Relaxed structures: Cs2AgBiBr6

Biaxial strain was applied to Cs2AgBiBr6 in the (001) plane. Positive strain is tensile. The atoms and the rest of the lattice relaxed, so that the only stress is the imposed one.

Cs2AgBiBr6 (Fm-3m), relaxed in PBEsol (VASP):
{"group": "Fm-3m", "cell": {"a": 11.188}, "sites": [["Ag", "4b", 0, 0, 0.5], ["Bi", "4a", 0, 0, 0], ["Br", "24e", 0, 0, 0.254], ["Cs", "8c", 0.25, 0.25, 0.25]]}

Cs2AgBiBr6 (Fm-3m), relaxed in SCAN (VASP):
{"group": "Fm-3m", "cell": {"a": 11.291}, "sites": [["Ag", "4b", 0, 0, 0.5], ["Bi", "4a", 0, 0, 0], ["Br", "24e", 0, 0, 0.2528], ["Cs", "8c", 0.25, 0.25, 0.25]]}

Cs2AgBiBr6 (Fm-3m), -1.2% biaxial strain in the (001) plane, relaxed in PBEsol (VASP):
{"group": "I4/mmm", "cell": {"a": 7.816, "c": 11.292}, "sites": [["Ag", "2b", 0, 0, 0.5], ["Bi", "2a", 0, 0, 0], ["Br", "4e", 0, 0, 0.252], ["Br", "8h", 0.2446, 0.2446, 0.5], ["Cs", "4d", 0, 0.5, 0.25]]}

Cs2AgBiBr6 (Fm-3m), -1.2% biaxial strain in the (001) plane, relaxed in SCAN (VASP):
{"group": "I4/mmm", "cell": {"a": 7.889, "c": 11.402}, "sites": [["Ag", "2b", 0, 0, 0.5], ["Bi", "2a", 0, 0, 0], ["Br", "4e", 0, 0, 0.2506], ["Br", "8h", 0.2458, 0.2458, 0.5], ["Cs", "4d", 0, 0.5, 0.25]]}

Cs2AgBiBr6 (Fm-3m), -1.2% biaxial strain in the (001) plane, relaxed in LDA (SIESTA):
{"group": "I4/mmm", "cell": {"a": 7.71, "c": 11.116}, "sites": [["Ag", "2b", 0, 0, 0.5], ["Bi", "2a", 0, 0, 0], ["Br", "4e", 0, 0, 0.2544], ["Br", "8h", 0.2433, 0.2433, 0.5], ["Cs", "4d", 0, 0.5, 0.25]]}

Cs2AgBiBr6 (Fm-3m), +1.2% biaxial strain in the (001) plane, relaxed in PBEsol (VASP):
{"group": "I4/mmm", "cell": {"a": 8.006, "c": 11.09}, "sites": [["Ag", "2b", 0, 0, 0.5], ["Bi", "2a", 0, 0, 0], ["Br", "4e", 0, 0, 0.2559], ["Br", "8h", 0.2477, 0.2477, 0.5], ["Cs", "4d", 0, 0.5, 0.25]]}

Cs2AgBiBr6 (Fm-3m), +1.2% biaxial strain in the (001) plane, relaxed in SCAN (VASP):
{"group": "I4/mmm", "cell": {"a": 8.08, "c": 11.19}, "sites": [["Ag", "2b", 0, 0, 0.5], ["Bi", "2a", 0, 0, 0], ["Br", "4e", 0, 0, 0.2547], ["Br", "8h", 0.249, 0.249, 0.5], ["Cs", "4d", 0, 0.5, 0.25]]}

Cs2AgBiBr6 (Fm-3m), +1.2% biaxial strain in the (001) plane, relaxed in LDA (SIESTA):
{"group": "I4/mmm", "cell": {"a": 7.898, "c": 10.96}, "sites": [["Ag", "2b", 0, 0, 0.5], ["Bi", "2a", 0, 0, 0], ["Br", "4e", 0, 0, 0.2571], ["Br", "8h", 0.2455, 0.2455, 0.5], ["Cs", "4d", 0, 0.5, 0.25]]}

Cs2AgBiBr6 (Fm-3m), +2.4% biaxial strain in the (001) plane, relaxed in PBEsol (VASP):
{"group": "I4/mmm", "cell": {"a": 8.101, "c": 11.003}, "sites": [["Ag", "2b", 0, 0, 0.5], ["Bi", "2a", 0, 0, 0], ["Br", "4e", 0, 0, 0.2576], ["Br", "8h", 0.2496, 0.2496, 0.5], ["Cs", "4d", 0, 0.5, 0.25]]}

Cs2AgBiBr6 (Fm-3m), +2.4% biaxial strain in the (001) plane, relaxed in SCAN (VASP):
{"group": "I4/mmm", "cell": {"a": 8.176, "c": 11.097}, "sites": [["Ag", "2b", 0, 0, 0.5], ["Bi", "2a", 0, 0, 0], ["Br", "4e", 0, 0, 0.2565], ["Br", "8h", 0.2489, 0.2489, 0], ["Cs", "4d", 0, 0.5, 0.25]]}

Cs2AgBiBr6 (Fm-3m), +2.4% biaxial strain in the (001) plane, relaxed in LDA (SIESTA):
{"group": "I4/mmm", "cell": {"a": 7.991, "c": 10.892}, "sites": [["Ag", "2b", 0, 0, 0.5], ["Bi", "2a", 0, 0, 0], ["Br", "4e", 0, 0, 0.2582], ["Br", "8h", 0.2469, 0.2469, 0.5], ["Cs", "4d", 0, 0.5, 0.25]]}

Cs2AgBiBr6 (Fm-3m), +2.4% biaxial strain in the (001) plane, other dimensions held, relaxed in PBEsol (VASP):
{"group": "I4/mmm", "cell": {"a": 8.101, "c": 11.188}, "sites": [["Ag", "2b", 0, 0, 0.5], ["Bi", "2a", 0, 0, 0], ["Br", "4e", 0, 0, 0.2557], ["Br", "8h", 0.2491, 0.2491, 0.5], ["Cs", "4d", 0, 0.5, 0.25]]}

Cs2AgBiBr6 (Fm-3m), +2.4% biaxial strain in the (001) plane, other dimensions held, relaxed in SCAN (VASP):
{"group": "I4/mmm", "cell": {"a": 8.176, "c": 11.292}, "sites": [["Ag", "2b", 0, 0, 0.5], ["Bi", "2a", 0, 0, 0], ["Br", "4e", 0, 0, 0.2544], ["Br", "8h", 0.2494, 0.2494, 0], ["Cs", "4d", 0, 0.5, 0.25]]}

Cs2AgBiBr6 (Fm-3m), +2.4% biaxial strain in the (001) plane, other dimensions held, relaxed in LDA (SIESTA):
{"group": "I4/mmm", "cell": {"a": 7.991, "c": 11.037}, "sites": [["Ag", "2b", 0, 0, 0.5], ["Bi", "2a", 0, 0, 0], ["Br", "4e", 0, 0, 0.257], ["Br", "8h", 0.2465, 0.2465, 0.5], ["Cs", "4d", 0, 0.5, 0.25]]}
